Computed properties of K4H2ClBr (P2/m)

The starting structure is a calculated one from the Alexandria database (agm004850428).

The geometry is from HSE06 (our DFT code, 420 eV cutoff) under symmetry constraints. Values from r2SCAN (our DFT code), the machine-learned potential PET-OMat-S and r2SCAN+D4 (our DFT code) follow a separate relaxation.

Computing times, on virtual CPUs of a shared AMD EPYC server
Method | k-points | One run
HSE06 (our DFT code) | 4×6×4 | 67 s on 2 CPUs
HSE06 (VASP) | 2×4×2 | not given
r2SCAN (our DFT code) | 4×6×4 | 56 s on 1 CPU
r2SCAN+D4 (our DFT code) | 4×6×4 | 30 s on 1 CPU
DD-RSH-CAM (our DFT code) | 2×3×2 | 47 s on 1 CPU
HSE06+BSE (VASP) | 4×6×4 | not given
PET-OMat-S | n/a | under 1 s on 1 CPU
One run is the wall time to compute the 8-atom cell from scratch, at fixed geometry with those k-points, plus any analysis of its bands, orbitals and charges, which differs between methods. One run of DD-RSH-CAM (our DFT code) leaves out the run for its permittivity. Semilocal runs correct the energies, forces and stresses of HSE06 (VASP) for a coarse k-mesh, and a single run's time leaves them out. The time of a method with +BSE in its name includes its semilocal bands and screening, but not the run whose gap it borrows.

The formation energy's elemental references include the Br2 molecule.

The crystal is monoclinic (P2/m). Its primitive cell in POSCAR format:
K4H2ClBr
1.0
7.5087 0 0.0001
0 4.3317 0
-2.502 0 7.1344
H Cl K Br
2 1 4 1
Direct
0 0 0
0.5 0.5 0
0.5 0 0.5
0.2661 0 0.7795
0.7339 0 0.2205
0.248 0.5 0.2255
0.752 0.5 0.7745
0 0.5 0.5

At 0 K, HSE06 finds no imaginary vibration at the zone centre.

Property | Method and value
Band gap (eV) | HSE06 gives 4.63, r2SCAN gives 4.13, r2SCAN+D4 gives 4.16
Formation energy (eV/atom) | HSE06 gives −1.089, r2SCAN gives −1.199, PET-OMat-S gives −1.076, r2SCAN+D4 gives −1.223
Volume per atom (Å³) | HSE06 gives 29.01, r2SCAN gives 28.49, PET-OMat-S gives 29.46, r2SCAN+D4 gives 28.14
Mean static permittivity | r2SCAN+D4 gives 6.1
Bulk modulus (GPa) | PET-OMat-S gives 13
Harmonic-mean electron mass (m_e) | r2SCAN gives 0.490, r2SCAN+D4 gives 0.490
Long-wavelength refractive index | r2SCAN+D4 gives 1.57

In HSE06 the gap is indirect; the valence edge is mainly H s. The hybrid DD-RSH-CAM in our DFT code disagrees on the band gap, giving 6.62 eV. Excitons were added by the Bethe-Salpeter equation (HSE06+BSE, in VASP), on PBEsol bands moved rigidly to the gap of HSE06. In tests, such excitons' binding energies lay up to 35% above those of published calculations. The ions are held still. In a polar crystal their screening weakens the real binding, at times severalfold if it is well under 1 eV. The equation's k-mesh and limited bands can put its refractive index 5% off, or 10% near the absorption edge. HSE06's gap is often 1 to 3 eV too narrow in a wide-gap crystal, and about 1 eV in a thin film, which puts the excitons too low by as much, and an index up to 15% too high. In HSE06+BSE, the lowest direct exciton's binding energy is 1.09 eV, the lowest bright exciton's energy is 3.62 eV and the mean refractive index at 589 nm is 1.88. The binding energy counts from the smallest direct gap, and that exciton is bright.